Relaxed structures: Pb2HfTiO6

The amount of F in Pb2HfTiO6 was varied, by putting it in place of one O atom (next to 1 Hf) in cells of 20 and 10 atoms. In each cell the atoms and the lattice relaxed.

F substituting for O (next to 1 Hf) in Pb2HfTiO6 (Pmm2), 8.33% F, spin-polarized, relaxed in PBE (Quantum ESPRESSO) (doubtful):
20
Lattice="-4.0601 0 -4.3498 4.0601 0 -4.3498 0 -8.1323 0" pbc="T T T"
O 0 -4.066 -6.669
F 0 0 -6.653
Ti 0 -4.066 -4.878
O 0 -6.044 -4.453
O -2.031 -4.066 -4.486
O 2.031 -4.066 -4.486
O 0 -2.088 -4.453
Hf 0 0 -4.531
O -2.056 0 -4.409
O 2.056 0 -4.409
Pb -2.051 -5.918 -2.947
Pb 2.051 -5.918 -2.947
Pb -2.051 -2.214 -2.947
Pb 2.051 -2.214 -2.947
O 0 0 -2.448
O 0 -4.066 -2.318
Ti 0 -4.066 -0.535
Hf 0 0 -0.496
O 0 -6.068 -0.074
O 0 -2.064 -0.074

F substituting for O (next to 1 Hf) in Pb2HfTiO6 (Pmm2), 16.7% F, relaxed in PBE (Quantum ESPRESSO):
10
Lattice="-4.0776 0 0 0 0 -4.2056 0 -8.2238 0" pbc="T T T"
Pb -2.039 -5.832 -2.723
Pb -2.039 -2.392 -2.723
O 0 -4.112 -2.391
F 0 0 -2.298
Ti 0 -4.112 -0.391
O -2.039 -4.112 -0.296
O 0 -6.148 -0.181
O 0 -2.076 -0.181
Hf 0 0 -0.236
O -2.039 0 -0.02
